Relaxed structures: AgCuAl4

In AgCuAl4, every Ag atom was replaced by Ti, Ru or Rh. Each began in the structure of AgCuAl4, and the atoms and the lattice relaxed within its symmetry.

AgCuAl4 (P3m1), relaxed in MS-B86bl (VASP):
{"group": "P3m1", "cell": {"a": 2.843, "c": 13.423}, "sites": [["Ag", "1b", "1/3", "2/3", 0.4909], ["Al", "1a", 0, 0, 0.8322], ["Al", "1b", "1/3", "2/3", 0.0081], ["Al", "1c", "2/3", "1/3", 0.1837], ["Al", "1c", "2/3", "1/3", 0.6569], ["Cu", "1a", 0, 0, 0.3282]]}

AgCuAl4 (P3m1), relaxed in vdW-DF-C09 (SIESTA):
{"group": "P3m1", "cell": {"a": 2.823, "c": 13.6}, "sites": [["Ag", "1b", "1/3", "2/3", 0.4888], ["Al", "1a", 0, 0, 0.8325], ["Al", "1b", "1/3", "2/3", 0.0092], ["Al", "1c", "2/3", "1/3", 0.1835], ["Al", "1c", "2/3", "1/3", 0.6572], ["Cu", "1a", 0, 0, 0.3289]]}

TiCuAl4 (P3m1), relaxed in PBEsol (our DFT code) (doubtful: two programs disagree under PBEsol):
{"group": "P3m1", "cell": {"a": 2.799, "c": 13.572}, "sites": [["Al", "1a", 0, 0, 0.8334], ["Al", "1b", "1/3", "2/3", 0.0073], ["Al", "1c", "2/3", "1/3", 0.1818], ["Al", "1c", "2/3", "1/3", 0.6579], ["Cu", "1a", 0, 0, 0.3293], ["Ti", "1b", "1/3", "2/3", 0.4904]]}

TiCuAl4 (P3m1), relaxed in MS-B86bl (VASP):
{"group": "P3m1", "cell": {"a": 2.881, "c": 13.168}, "sites": [["Al", "1a", 0, 0, 0.8364], ["Al", "1b", "1/3", "2/3", 0.0057], ["Al", "1c", "2/3", "1/3", 0.179], ["Al", "1c", "2/3", "1/3", 0.6615], ["Cu", "1a", 0, 0, 0.3263], ["Ti", "1b", "1/3", "2/3", 0.4911]]}

RuCuAl4 (P3m1), relaxed in PBEsol (our DFT code):
{"group": "P3m1", "cell": {"a": 2.777, "c": 13.152}, "sites": [["Al", "1a", 0, 0, 0.8259], ["Al", "1b", "1/3", "2/3", 0.008], ["Al", "1c", "2/3", "1/3", 0.1876], ["Al", "1c", "2/3", "1/3", 0.6451], ["Cu", "1a", 0, 0, 0.3373], ["Ru", "1b", "1/3", "2/3", 0.496]]}

RuCuAl4 (P3m1), relaxed in MS-B86bl (VASP):
{"group": "P3m1", "cell": {"a": 2.792, "c": 13.232}, "sites": [["Al", "1a", 0, 0, 0.8256], ["Al", "1b", "1/3", "2/3", 0.0081], ["Al", "1c", "2/3", "1/3", 0.188], ["Al", "1c", "2/3", "1/3", 0.6445], ["Cu", "1a", 0, 0, 0.3377], ["Ru", "1b", "1/3", "2/3", 0.496]]}

RhCuAl4 (P3m1), relaxed in PBEsol (our DFT code):
{"group": "P3m1", "cell": {"a": 2.789, "c": 13.083}, "sites": [["Al", "1a", 0, 0, 0.824], ["Al", "1b", "1/3", "2/3", 0.0079], ["Al", "1c", "2/3", "1/3", 0.1886], ["Al", "1c", "2/3", "1/3", 0.6431], ["Cu", "1a", 0, 0, 0.3382], ["Rh", "1b", "1/3", "2/3", 0.4982]]}

RhCuAl4 (P3m1), relaxed in r2SCAN+D3(BJ) (our DFT code):
{"group": "P3m1", "cell": {"a": 2.778, "c": 12.916}, "sites": [["Al", "1a", 0, 0, 0.8258], ["Al", "1b", "1/3", "2/3", 0.0064], ["Al", "1c", "2/3", "1/3", 0.1855], ["Al", "1c", "2/3", "1/3", 0.6461], ["Cu", "1a", 0, 0, 0.3367], ["Rh", "1b", "1/3", "2/3", 0.4994]]}

RhCuAl4 (P3m1), relaxed in MS-B86bl (VASP):
{"group": "P3m1", "cell": {"a": 2.802, "c": 13.194}, "sites": [["Al", "1a", 0, 0, 0.8235], ["Al", "1b", "1/3", "2/3", 0.0078], ["Al", "1c", "2/3", "1/3", 0.189], ["Al", "1c", "2/3", "1/3", 0.6427], ["Cu", "1a", 0, 0, 0.3388], ["Rh", "1b", "1/3", "2/3", 0.4982]]}

RhCuAl4 (P3m1), relaxed in vdW-DF-C09 (SIESTA):
{"group": "P3m1", "cell": {"a": 2.796, "c": 13.199}, "sites": [["Al", "1a", 0, 0, 0.8238], ["Al", "1b", "1/3", "2/3", 0.0075], ["Al", "1c", "2/3", "1/3", 0.1878], ["Al", "1c", "2/3", "1/3", 0.6438], ["Cu", "1a", 0, 0, 0.3391], ["Rh", "1b", "1/3", "2/3", 0.498]]}
